Relaxed structures: Sb2Te3

In a sheet of Sb2Te3, every Sb atom was replaced by In or Bi. Each began in the structure of Sb2Te3, and the atoms and the in-plane lattice relaxed within its symmetry.

A sheet of In2Te3, unstable to distortion according to a learned potential, relaxed in r2SCAN:
5
Lattice="4.2536 0 0 -2.1268 3.6837 0 0 0 20.4912" pbc="T T F"
Te 2.127 1.228 6.753
In 0 2.456 8.241
Te 0 0 10.246
In 2.127 1.228 12.25
Te 0 2.456 13.739

A sheet of In2Te3, held on the lattice of Sb2Te3, relaxed in r2SCAN:
5
Lattice="4.291 0 0 -2.1455 3.7161 0 0 0 20.343" pbc="T T F"
Te 2.146 1.239 6.704
In 0 2.477 8.172
Te 0 0 10.171
In 2.146 1.239 12.171
Te 0 2.477 13.639
